Ge13C (I-4m2)

The starting structure is that of Ge (Fd-3m), with 1/14 of the Ge replaced by C in one ordered arrangement.

How was it computed?
The geometry is from r2SCAN (VASP, 520 eV cutoff) under symmetry constraints. Values from the machine-learned potential PET-OMat-S follow a separate relaxation.

Computing times, on virtual CPUs of a shared Intel Xeon server
Method | k-points | One run
r2SCAN (VASP) | 8×8×8 | 5.5 min on 16 CPUs
PET-OMat-S | n/a | under 1 s on 1 CPU
One run is the wall time to compute the 14-atom cell from scratch, at fixed geometry with those k-points, plus any analysis of its bands, orbitals and charges, which differs between methods.

The formation energy's elemental references include diamond-cubic C. The density of states is a broadened average over interpolated bands, and can be 20% or more from the value at the Fermi level itself.

Where are the atoms?
The crystal is tetragonal (I-4m2). Its primitive cell in extended XYZ format, in Å:
14
Lattice="0 -3.9061 0 -3.9061 0 0 1.9531 -1.9531 -19.3885" pbc="T T T"
C 0 -1.953 -9.694
Ge 0 -3.906 -13.599
Ge 0 -1.953 -15.049
Ge -1.953 -1.953 -16.494
Ge -1.953 -3.906 -17.942
Ge -1.953 -1.953 0
Ge -1.953 -3.906 -1.446
Ge 0 -3.906 -2.894
Ge 0 -1.953 -4.339
Ge -1.953 -1.953 -5.79
Ge -1.953 -3.906 -7.224
Ge 0 -3.906 -8.665
Ge -1.953 -1.953 -10.724
Ge -1.953 -3.906 -12.165

What is known of its stability?
At 0 K, PET-OMat-S finds no imaginary vibration in a supercell of 56 atoms. In r2SCAN it is unstable against its elements.

What does the calculation predict?
Method | Formation energy (eV/atom) | Volume per atom (Å³) | Bulk modulus (GPa) | Density of states within 0.4 eV of E_F (states/eV per atom)
r2SCAN | 0.196 | 21.13 | n/a | 0.08
PET-OMat-S | 0.188 | 21.96 | 62 | n/a

It has no band gap in r2SCAN, and the states at the Fermi level are mainly Ge p.